Relaxed structures: GeSi4C5

One point defect at a time was put into GeSi4C5: C vacancy (site 3 of 3); C-on-Si antisite (3-fold site); Li interstitial. The perfect cell has 40 atoms. Its lattice was held, and the atoms relaxed.

A neutral C vacancy (site 3 of 3) in GeSi4C5 (C2), 40-atom cell, relaxed in r2SCAN:
{"group": "C2", "cell": {"a": 14.053, "b": 8.931, "c": 9.935, "beta": 134.63}, "sites": [["C", "2a", 0, 0.342, 0], ["C", "2a", 0, 0.8395, 0], ["C", "2b", 0, 0.5934, 0.5], ["C", "4c", 0.08, 0.1462, 0.2681], ["C", "4c", 0.0903, 0.8904, 0.7756], ["C", "4c", 0.092, 0.405, 0.7755], ["C", "4c", 0.0924, 0.647, 0.2763], ["C", "4c", 0.1209, 0.247, 0.1832], ["C", "4c", 0.1267, 0.5022, 0.6821], ["C", "4c", 0.1272, 0.747, 0.1842], ["C", "4c", 0.1602, 0.9731, 0.7338], ["Ge", "4c", 0.2435, 0.0406, 0.4958], ["Ge", "4c", 0.2464, 0.2854, 0.9957], ["Si", "4c", 0.0286, 0.2448, 0.3868], ["Si", "4c", 0.0327, 0.4882, 0.8828], ["Si", "4c", 0.0376, 0.7345, 0.3889], ["Si", "4c", 0.0404, 0.9817, 0.8912], ["Si", "4c", 0.2102, 0.6201, 0.1303], ["Si", "4c", 0.2113, 0.1225, 0.1377], ["Si", "4c", 0.2128, 0.374, 0.6334], ["Si", "4c", 0.2155, 0.8684, 0.6387]]}

A neutral C vacancy (site 3 of 3) in GeSi4C5 (C2), 40-atom cell, relaxed in PBEsol:
{"group": "C2", "cell": {"a": 14.03, "b": 8.912, "c": 9.882, "beta": 134.65}, "sites": [["C", "2a", 0, 0.3405, 0], ["C", "2a", 0, 0.8379, 0], ["C", "2b", 0, 0.5914, 0.5], ["C", "4c", 0.0788, 0.1474, 0.2659], ["C", "4c", 0.0886, 0.8915, 0.7728], ["C", "4c", 0.0911, 0.4062, 0.7738], ["C", "4c", 0.0916, 0.648, 0.2738], ["C", "4c", 0.1185, 0.2476, 0.182], ["C", "4c", 0.1246, 0.502, 0.6804], ["C", "4c", 0.1251, 0.7477, 0.1826], ["C", "4c", 0.1585, 0.9727, 0.7319], ["Ge", "4c", 0.2434, 0.0431, 0.4953], ["Ge", "4c", 0.2462, 0.2871, 0.996], ["Si", "4c", 0.0272, 0.2418, 0.3879], ["Si", "4c", 0.0325, 0.4877, 0.8834], ["Si", "4c", 0.0375, 0.7333, 0.3889], ["Si", "4c", 0.0402, 0.9812, 0.8917], ["Si", "4c", 0.2118, 0.6207, 0.1335], ["Si", "4c", 0.2129, 0.1221, 0.1416], ["Si", "4c", 0.2136, 0.3733, 0.635], ["Si", "4c", 0.2171, 0.8674, 0.6401]]}

A neutral Li interstitial in GeSi4C5 (C2), 40-atom cell, relaxed in r2SCAN:
41
Lattice="4.9847 4.4654 4.952 -4.9847 4.4654 -4.952 -5.0157 -4.4654 4.9829" pbc="T T T"
C -3.686 4.448 -1.854
Si -5.357 3.382 -1.676
Si -2.134 2.36 -1.03
Si -2.12 6.851 -0.994
C -3.363 0.92 -0.666
C -3.33 5.391 -0.645
Ge -5 1.865 0.015
Li 0 2.121 0
Ge 0 4.315 0
Ge 0 8.571 0
C -6.638 0.92 0.697
C -1.623 3.184 0.654
Si -2.876 0.144 1.007
Si -2.878 4.616 1.021
Si -4.639 -1.087 1.718
Si -4.643 3.382 1.707
Si 0.382 1.069 1.838
Si 0.355 5.671 1.774
C -6.246 0.014 1.938
C -1.242 2.262 1.917
C -1.279 6.735 1.941
C -7.477 -0.819 2.511
C -2.5 1.433 2.473
C 2.461 3.646 2.472
C -2.515 5.898 2.51
C -3.736 2.269 3.041
C 1.23 4.48 3.045
C -3.774 -2.203 3.066
Si -5.371 1.205 3.208
Si -0.377 3.379 3.264
Si -2.138 0.151 3.962
Si -2.14 4.609 3.976
C -3.393 -1.281 4.329
C -3.378 3.163 4.299
Ge -0.015 1.864 4.967
C -1.686 0.926 5.628
C 3.347 3.163 5.636
Si -2.882 -2.106 6.013
Si -2.896 2.386 5.976
C -1.329 -0.018 6.837
Si -0.413 1.069 8.096

A neutral Li interstitial in GeSi4C5 (C2), 40-atom cell, relaxed in PBEsol:
41
Lattice="4.9848 4.4558 4.9359 -4.9848 4.4558 -4.9359 -4.9957 -4.4558 4.9465" pbc="T T T"
C -3.664 4.433 -1.842
Si -5.333 3.376 -1.684
Si -2.13 2.358 -1.033
Si -2.119 6.842 -0.998
C -3.347 0.907 -0.681
C -3.314 5.369 -0.658
Ge -4.99 1.836 0.005
Li 0 2.102 0
Ge 0 4.302 0
Ge 0 8.543 0
C -6.634 0.907 0.692
C -1.623 3.168 0.659
Si -2.863 0.151 1.001
Si -2.865 4.614 1.018
Si -4.641 -1.08 1.711
Si -4.647 3.376 1.695
Si 0.343 5.664 1.788
C -6.251 0.011 1.908
Si 0.365 1.074 1.857
C -1.254 2.261 1.896
C -1.293 6.723 1.925
C -7.458 -0.803 2.483
C -2.489 1.45 2.452
C 2.463 3.653 2.463
C -2.507 5.906 2.494
C -3.703 2.267 3.022
C 1.256 4.467 3.039
C -3.742 -2.194 3.051
Si -5.339 1.208 3.158
Si -0.355 3.376 3.235
Si -2.131 0.158 3.928
Si -2.132 4.607 3.946
C -3.373 -1.288 4.287
C -3.356 3.147 4.257
Ge -0.005 1.838 4.941
C -1.681 0.914 5.604
C 3.345 3.147 5.625
Si -2.877 2.387 5.944
Si -2.865 -2.098 5.98
C -1.332 -0.023 6.789
Si -0.376 1.074 8.025
